Relaxed structures: InGaP2

One point defect at a time was put into InGaP2: Ga vacancy (site 2 of 2); In interstitial. The perfect cell has 32 atoms. Its lattice was held, and the atoms relaxed.

InGaP2 (Cm), relaxed in r2SCAN:
{"group": "Cm", "cell": {"a": 13.289, "b": 4.003, "c": 6.979, "beta": 99.79}, "sites": [["Ga", "2a", 0.2521, 0, 0.7563], ["Ga", "2a", 0.4972, 0.5, 0.9947], ["In", "2a", 0.0027, 0.5, 0.5066], ["In", "2a", 0.2477, 0.5, 0.2447], ["P", "2a", 0.178, 0, 0.0421], ["P", "2a", 0.1973, 0.5, 0.5812], ["P", "2a", 0.4333, 0, 0.8266], ["P", "2a", 0.4416, 0.5, 0.2978]]}

InGaP2 (Cm), relaxed in PBEsol:
{"group": "Cm", "cell": {"a": 13.241, "b": 3.99, "c": 6.949, "beta": 99.82}, "sites": [["Ga", "2a", 0.252, 0, 0.756], ["Ga", "2a", 0.4972, 0.5, 0.9945], ["In", "2a", 0.0027, 0.5, 0.5067], ["In", "2a", 0.2477, 0.5, 0.2448], ["P", "2a", 0.1781, 0, 0.0424], ["P", "2a", 0.1971, 0.5, 0.581], ["P", "2a", 0.4334, 0, 0.8265], ["P", "2a", 0.4415, 0.5, 0.2981]]}

InGaP2 (Cm), relaxed in r2SCAN+SOC:
{"group": "Cm", "cell": {"a": 13.286, "b": 4.002, "c": 6.977, "beta": 99.8}, "sites": [["Ga", "2a", 0.2521, 0, 0.7563], ["Ga", "2a", 0.4972, 0.5, 0.9947], ["In", "2a", 0.0027, 0.5, 0.5066], ["In", "2a", 0.2477, 0.5, 0.2447], ["P", "2a", 0.178, 0, 0.0422], ["P", "2a", 0.1972, 0.5, 0.5812], ["P", "2a", 0.4333, 0, 0.8265], ["P", "2a", 0.4416, 0.5, 0.2978]]}

A neutral Ga vacancy (site 2 of 2) in InGaP2 (Cm), 32-atom cell, relaxed in r2SCAN:
31
Lattice="-6.6443 -6.0047 -0.0102 -5.4467 2.0016 -6.8854 7.8419 -2.0016 -6.865" pbc="T T T"
Ga -4.22 -6.002 -13.73
P -3.571 -3.998 -12.57
Ga -1.239 -4.005 -12.092
P -0.726 -2.026 -10.845
In -4.94 -3.995 -10.39
In 1.779 -2.001 -10.358
P -4.308 -5.993 -8.926
P 2.346 -4.01 -8.921
P -4.313 -1.998 -8.941
In -8.424 -4.015 -8.663
In -1.789 -5.925 -8.484
In -1.79 -2.057 -8.498
P -7.757 -2.013 -7.205
P 5.519 -2.011 -7.163
P -1.115 0.019 -7.161
P -1.154 -3.989 -6.975
Ga -5.389 -5.974 -6.82
Ga 1.194 -3.997 -6.846
Ga -5.382 -2.038 -6.832
P -4.694 -4.004 -5.65
P 1.879 -2.008 -5.682
P -4.764 0.005 -5.697
Ga 4.209 -2.007 -5.157
Ga -2.427 0.003 -5.162
P -1.965 -5.966 -4.106
P -1.983 -2.076 -4.136
P -8.573 -3.975 -3.975
In -6.057 -4.003 -3.518
In 0.491 -2.008 -3.515
P -5.52 -6.013 -2.068
In -2.951 -1.998 -1.775

A neutral Ga vacancy (site 2 of 2) in InGaP2 (Cm), 32-atom cell, relaxed in PBEsol:
31
Lattice="-6.6205 -5.9846 -0.009 -5.426 1.9949 -6.8549 7.815 -1.9949 -6.8369" pbc="T T T"
Ga -4.206 -5.981 -13.671
P -3.564 -3.982 -12.513
Ga -1.232 -3.992 -12.039
P -0.721 -2.014 -10.791
In -4.939 -3.98 -10.345
In 1.779 -1.996 -10.31
P -4.289 -5.967 -8.889
P 2.334 -4.003 -8.877
P -4.293 -1.992 -8.903
In -8.385 -4.003 -8.649
In -1.776 -5.884 -8.441
In -1.775 -2.062 -8.448
P -7.722 -2.013 -7.177
P 5.492 -2.006 -7.143
P -1.102 0.026 -7.132
P -1.204 -3.973 -6.859
Ga -5.357 -5.937 -6.776
Ga 1.159 -3.984 -6.813
Ga -5.352 -2.045 -6.791
P 1.867 -2 -5.657
P -4.744 0.002 -5.671
P -4.58 -3.989 -5.607
Ga 4.197 -1.985 -5.127
Ga -2.411 -0.013 -5.132
P -1.998 -2.141 -4.164
P -1.978 -5.875 -4.14
P -8.533 -3.967 -3.951
In -6.018 -3.989 -3.523
In 0.471 -2.004 -3.504
P -5.499 -5.996 -2.068
In -2.936 -1.999 -1.786

A neutral Ga vacancy (site 2 of 2) in InGaP2 (Cm), 32-atom cell, relaxed in r2SCAN+SOC:
31
Lattice="-6.6429 -6.0035 -0.0101 -5.4455 2.0012 -6.8835 7.8403 -2.0012 -6.8633" pbc="T T T"
Ga -4.219 -6 -13.726
P -3.57 -3.996 -12.566
Ga -1.238 -4.005 -12.089
P -0.725 -2.027 -10.842
In -4.937 -3.993 -10.387
In 1.779 -1.999 -10.355
P -4.307 -5.991 -8.924
P 2.346 -4.008 -8.919
P -4.311 -1.996 -8.939
In -8.422 -4.016 -8.66
In -1.788 -5.925 -8.482
In -1.789 -2.057 -8.497
P -7.756 -2.013 -7.204
P 5.517 -2.011 -7.161
P -1.115 0.017 -7.159
P -1.153 -3.988 -6.975
Ga -5.388 -5.972 -6.818
Ga 1.194 -3.996 -6.845
Ga -5.382 -2.036 -6.831
P 1.879 -2.007 -5.68
P -4.763 0.006 -5.695
P -4.693 -4.002 -5.648
Ga 4.208 -2.007 -5.155
Ga -2.427 0.002 -5.161
P -1.963 -5.967 -4.103
P -1.983 -2.076 -4.134
P -8.571 -3.976 -3.974
In -6.056 -4.001 -3.516
In 0.491 -2.007 -3.514
P -5.519 -6.012 -2.068
In -2.951 -1.998 -1.775

A neutral In interstitial in InGaP2 (Cm), 32-atom cell, relaxed in r2SCAN:
33
Lattice="-6.6443 -6.0047 -0.0102 -5.4467 2.0016 -6.8854 7.8419 -2.0016 -6.865" pbc="T T T"
Ga 2.357 0.004 -13.677
P -3.635 -4.024 -12.569
Ga -1.322 -4.001 -12.107
P -0.827 -2.024 -10.908
In 1.653 -1.989 -10.428
In -4.888 -4.161 -10.231
P 2.358 -3.996 -9.091
P -4.377 -6.139 -8.853
P -4.4 -2.001 -8.901
In -1.866 -6.064 -8.589
In -1.895 -1.987 -8.612
In -8.469 -4.003 -8.531
P -1.125 -4.016 -7.341
P -7.85 -1.964 -7.2
P -1.238 -0.037 -7.172
Ga 1.306 -4.012 -7.063
P 5.475 -1.995 -7.135
Ga -5.532 -1.944 -6.852
Ga 1.08 -0.051 -6.829
P -5.105 -4.008 -5.763
P 1.816 -1.994 -5.691
P -4.847 0.012 -5.708
In -2.7 -4.011 -5.231
Ga 4.127 -2.04 -5.202
Ga -2.542 0.038 -5.211
Ga 0.008 -3.999 -4.885
P -8.7 -3.988 -4.038
P -1.934 -1.864 -3.967
P -1.972 -6.145 -3.939
In -6.239 -4.011 -3.51
In 0.592 -1.832 -3.346
P -5.531 -5.869 -1.974
In -3.015 -1.959 -1.695

A neutral In interstitial in InGaP2 (Cm), 32-atom cell, relaxed in PBEsol:
33
Lattice="-6.6205 -5.9846 -0.009 -5.426 1.9949 -6.8549 7.815 -1.9949 -6.8369" pbc="T T T"
Ga -4.266 -5.969 -13.611
P -3.632 -3.988 -12.497
Ga -1.319 -3.986 -12.059
P -0.817 -2.014 -10.868
In 1.651 -1.993 -10.392
In -4.85 -4.196 -10.173
P 2.351 -3.981 -9.049
P -4.398 -1.998 -8.894
P -4.343 -6.158 -8.792
In -1.899 -1.991 -8.592
In -1.839 -6.039 -8.549
In -8.416 -3.985 -8.506
P -1.119 -3.994 -7.301
P -7.825 -1.952 -7.175
P -1.244 -0.044 -7.16
P 5.463 -1.993 -7.112
Ga 1.29 -3.993 -7.014
Ga -5.514 -1.931 -6.837
Ga 1.063 -0.073 -6.794
P -5.115 -3.997 -5.752
P -4.823 0.011 -5.687
P 1.801 -2.002 -5.648
In -2.715 -3.997 -5.237
Ga 4.114 -2.028 -5.187
Ga -2.525 0.028 -5.192
Ga -0.019 -3.983 -4.785
P -8.672 -3.977 -4.024
P -1.905 -1.877 -3.961
P -1.943 -6.108 -3.938
In -6.221 -3.987 -3.498
In 0.612 -1.782 -3.314
P -5.493 -5.811 -1.943
In -3.001 -1.952 -1.704

A neutral In interstitial in InGaP2 (Cm), 32-atom cell, relaxed in r2SCAN+SOC:
33
Lattice="-6.6429 -6.0035 -0.0101 -5.4455 2.0012 -6.8835 7.8403 -2.0012 -6.8633" pbc="T T T"
Ga 2.357 0.004 -13.674
P -3.634 -4.024 -12.565
Ga -1.321 -4 -12.103
P -0.826 -2.024 -10.905
In 1.653 -1.989 -10.425
In -4.887 -4.16 -10.228
P 2.358 -3.995 -9.088
P -4.375 -6.138 -8.852
P -4.398 -2 -8.899
In -1.866 -6.063 -8.587
In -1.895 -1.987 -8.61
In -8.468 -4.003 -8.528
P -1.126 -4.015 -7.339
P -7.848 -1.964 -7.199
P -1.238 -0.036 -7.17
Ga 1.304 -4.011 -7.06
P 5.473 -1.995 -7.134
Ga -5.531 -1.944 -6.85
Ga 1.081 -0.05 -6.828
P -5.103 -4.007 -5.76
P 1.817 -1.993 -5.689
P -4.846 0.012 -5.706
In -2.699 -4.01 -5.229
Ga 4.127 -2.04 -5.2
Ga -2.541 0.038 -5.21
Ga 0.008 -3.999 -4.883
P -8.697 -3.987 -4.036
P -1.933 -1.863 -3.965
P -1.971 -6.143 -3.937
In -6.237 -4.01 -3.509
In 0.592 -1.832 -3.347
P -5.53 -5.869 -1.974
In -3.014 -1.959 -1.695
